Relaxed structures: Y3Pt12Ga

One point defect at a time was put into Y3Pt12Ga: Pt vacancy (site 3 of 5); Pt vacancy (site 5 of 5); Pt interstitial. The perfect cell has 32 atoms. Its lattice was held, and the atoms relaxed.

Y3Pt12Ga (P4/mmm), relaxed in r2SCAN+D3(BJ)-ATM:
{"group": "P4/mmm", "cell": {"a": 4.058, "c": 16.053}, "sites": [["Ga", "1b", 0, 0, 0.5], ["Pt", "1c", 0.5, 0.5, 0], ["Pt", "1d", 0.5, 0.5, 0.5], ["Pt", "2h", 0.5, 0.5, 0.2577], ["Pt", "4i", 0, 0.5, 0.1284], ["Pt", "4i", 0, 0.5, 0.3863], ["Y", "1a", 0, 0, 0], ["Y", "2g", 0, 0, 0.2559]]}

A neutral Pt vacancy (site 3 of 5) in Y3Pt12Ga (P4/mmm), 32-atom cell, relaxed in r2SCAN:
{"group": "I4mm", "cell": {"a": 5.752, "c": 32.177}, "sites": [["Ga", "4b", 0, 0.5, 0.2509], ["Pt", "2a", 0, 0, 0.0008], ["Pt", "2a", 0, 0, 0.2499], ["Pt", "2a", 0, 0, 0.3708], ["Pt", "2a", 0, 0, 0.4987], ["Pt", "2a", 0, 0, 0.6289], ["Pt", "2a", 0, 0, 0.7503], ["Pt", "2a", 0, 0, 0.8712], ["Pt", "8c", 0.2481, 0.2481, 0.1936], ["Pt", "8c", 0.2495, 0.2495, 0.064], ["Pt", "8c", 0.2497, 0.2497, 0.9354], ["Pt", "8c", 0.2499, 0.2499, 0.8069], ["Y", "4b", 0, 0.5, 0.1281], ["Y", "4b", 0, 0.5, 0.3719], ["Y", "4b", 0, 0.5, 0.4998]]}

A neutral Pt vacancy (site 3 of 5) in Y3Pt12Ga (P4/mmm), 32-atom cell, relaxed in PBEsol:
{"group": "I4mm", "cell": {"a": 5.707, "c": 31.98}, "sites": [["Ga", "4b", 0, 0.5, 0.2506], ["Pt", "2a", 0, 0, 0.0007], ["Pt", "2a", 0, 0, 0.2499], ["Pt", "2a", 0, 0, 0.3711], ["Pt", "2a", 0, 0, 0.4988], ["Pt", "2a", 0, 0, 0.6286], ["Pt", "2a", 0, 0, 0.7503], ["Pt", "2a", 0, 0, 0.8715], ["Pt", "8c", 0.2483, 0.2483, 0.1931], ["Pt", "8c", 0.2495, 0.2495, 0.0637], ["Pt", "8c", 0.2498, 0.2498, 0.9356], ["Pt", "8c", 0.25, 0.25, 0.3074], ["Y", "4b", 0, 0.5, 0.1278], ["Y", "4b", 0, 0.5, 0.3722], ["Y", "4b", 0, 0.5, 0.4998]]}

A neutral Pt vacancy (site 5 of 5) in Y3Pt12Ga (P4/mmm), 32-atom cell, relaxed in r2SCAN:
31
Lattice="-4.0676 4.0676 0 -4.0676 -4.0676 0 4.0676 0 16.0887" pbc="T T T"
Pt -2.037 -2.034 0.018
Y -4.068 0.007 0.016
Pt -2.03 2.034 0.018
Y -4.068 4.061 0.016
Pt -4.068 -2.034 2.097
Pt -6.101 0 2.121
Pt -2.034 0 2.121
Pt -4.068 2.034 2.083
Pt -1.962 -2.034 4.184
Y -4.068 -0.089 4.207
Y 0 0.089 4.207
Pt -2.105 2.034 4.184
Pt -6.101 0 6.212
Pt -2.034 0 6.212
Pt -4.068 2.034 6.307
Pt -2.199 -2.034 7.96
Ga -4.068 -0.104 8.001
Ga 0 0.104 8.001
Pt -1.868 2.034 7.96
Pt 0 -2.034 9.754
Pt -2.034 0 9.815
Pt 2.034 0 9.815
Pt 0 2.034 9.923
Pt -2.053 -2.034 11.923
Y -4.068 0.036 11.943
Y 0 -0.036 11.943
Pt -2.014 2.034 11.923
Pt 0 -2.034 14.028
Pt -2.034 0 14.021
Pt 2.034 0 14.021
Pt 0 2.034 14.007

A neutral Pt vacancy (site 5 of 5) in Y3Pt12Ga (P4/mmm), 32-atom cell, relaxed in PBEsol:
31
Lattice="-4.0354 4.0354 0 -4.0354 -4.0354 0 4.0354 0 15.9898" pbc="T T T"
Pt -2.019 -2.018 0.016
Y -4.035 0.006 0.015
Pt -2.016 2.018 0.016
Y -4.035 4.029 0.015
Pt -4.035 -2.018 2.076
Pt -6.053 0 2.098
Pt -2.018 0 2.098
Pt -4.035 2.018 2.065
Pt -1.939 -2.018 4.143
Pt -2.096 2.018 4.143
Y -4.035 -0.096 4.172
Y 0 0.096 4.172
Pt -6.053 0 6.163
Pt -2.018 0 6.163
Pt -4.035 2.018 6.237
Pt -2.156 -2.018 7.918
Ga -4.035 -0.099 7.947
Ga 0 0.099 7.947
Pt -1.879 2.018 7.918
Pt 0 -2.018 9.724
Pt -2.018 0 9.777
Pt 2.018 0 9.777
Pt 0 2.018 9.864
Pt -2.032 -2.018 11.859
Y -4.035 0.029 11.881
Y 0 -0.029 11.881
Pt -2.004 2.018 11.859
Pt 0 -2.018 13.946
Pt -2.018 0 13.94
Pt 2.018 0 13.94
Pt 0 2.018 13.926

A neutral Pt interstitial in Y3Pt12Ga (P4/mmm), 32-atom cell, relaxed in r2SCAN:
{"group": "I4/mmm", "cell": {"a": 5.752, "c": 32.177}, "sites": [["Ga", "4d", 0, 0.5, 0.25], ["Pt", "2b", 0, 0, 0.5], ["Pt", "4e", 0, 0, 0.0361], ["Pt", "4e", 0, 0, 0.1296], ["Pt", "4e", 0, 0, 0.2513], ["Pt", "4e", 0, 0, 0.3642], ["Pt", "16m", 0.2276, 0.2276, 0.4291], ["Pt", "16m", 0.2463, 0.2463, 0.1954], ["Y", "4c", 0, 0.5, 0], ["Y", "8g", 0, 0.5, 0.133]]}

A neutral Pt interstitial in Y3Pt12Ga (P4/mmm), 32-atom cell, relaxed in PBEsol:
{"group": "I4/mmm", "cell": {"a": 5.707, "c": 31.98}, "sites": [["Ga", "4d", 0, 0.5, 0.25], ["Pt", "2b", 0, 0, 0.5], ["Pt", "4e", 0, 0, 0.036], ["Pt", "4e", 0, 0, 0.1295], ["Pt", "4e", 0, 0, 0.2512], ["Pt", "4e", 0, 0, 0.3644], ["Pt", "16m", 0.2278, 0.2278, 0.4291], ["Pt", "16m", 0.2464, 0.2464, 0.1949], ["Y", "4c", 0, 0.5, 0], ["Y", "8g", 0, 0.5, 0.1328]]}

A neutral Pt interstitial in Y3Pt12Ga (P4/mmm), 32-atom cell, relaxed in r2SCAN+D3(BJ)-ATM:
{"group": "I4/mmm", "cell": {"a": 5.738, "c": 32.106}, "sites": [["Ga", "4d", 0, 0.5, 0.25], ["Pt", "2b", 0, 0, 0.5], ["Pt", "4e", 0, 0, 0.0361], ["Pt", "4e", 0, 0, 0.1296], ["Pt", "4e", 0, 0, 0.2513], ["Pt", "4e", 0, 0, 0.3642], ["Pt", "16m", 0.2276, 0.2276, 0.4291], ["Pt", "16m", 0.2463, 0.2463, 0.1953], ["Y", "4c", 0, 0.5, 0], ["Y", "8g", 0, 0.5, 0.133]]}
